Sc2AsSe (R3m)

The starting structure is a calculated one from the Alexandria database (agm005111215).

How was it computed?
The DFT code relaxed the cell in r2SCAN, with the DFT code's soft PAW datasets, plane waves to 500 eV, Gaussian smearing of 0.1 eV. A copy was also relaxed with PBEsol.

Computing times, on virtual CPUs of a shared AMD EPYC server
Method | k-points | One run
r2SCAN | 12×12×12 | 70 s on 1 CPU
PBEsol | 12×12×12 | 52 s on 1 CPU
r2SCAN+D3(BJ) | 12×12×12 | 1.7 min on 1 CPU
HSE06 | 10×10×10 | 54 s on 8 CPUs
One run is the wall time to compute the 4-atom cell from scratch, at fixed geometry with those k-points, plus any analysis of its bands, orbitals and charges, which differs between methods.

The plasma energy is the unscreened one, from the bands' slopes on the Fermi surface, which was sampled on a fine grid of its own, and not on the k-mesh. It is not the plasmon's energy, which is shifted by transitions between bands. Among metals that have been measured, Drude fits to optical data mostly come within 10% of such values for simple and noble metals. They are up to about 40% lower for transition metals and their compounds, and lower still for strongly correlated ones. The mean over directions is a root mean square, and can be far from the value in any one direction: here the values in the basal plane and along c differ by a factor of up to 2.4. The resistivity is only the part that phonons cause in a perfect, ordered crystal, by the Boltzmann equation with harmonic phonons and no thermal expansion. In tests, half of 74 compounds measured 1.1 to 2 times r2SCAN's value, or 1.2 to 2.1 times PBEsol's, in part from their defects. A quarter measured more, carbides often several times as much, and a few about a third less than was computed. The mean over directions is the inverse of the mean conductivity, and is near a polycrystal's value.

Where are the atoms?
{"space_group": "R3m (No. 160, hexagonal axes)", "abc_angstrom": [3.801, 3.801, 19.925], "angles": [90, 90, 120], "sites": [["Sc", "3a", 0, 0, 0.0003], ["Sc", "3a", 0, 0, 0.8202], ["As", "3a", 0, 0, 0.4123], ["Se", "3a", 0, 0, 0.2418]]}

What does the calculation predict?
Property | r2SCAN | PBEsol
Formation energy (eV/atom) | −1.703 | −1.538
Volume per atom (Å³) | 20.78 | 20.05
Resistivity from phonons at 300 K (mean over directions), in μΩ cm | 45.9 | 36.9
Drude plasma energy (mean over directions), in eV | 3.08 | 3.20

It has no band gap in r2SCAN, and the states at the Fermi level are mainly Sc d. It has none in HSE06 either.

What is known of its stability?
At 0 K, r2SCAN finds no imaginary vibration in a supercell of 256 atoms.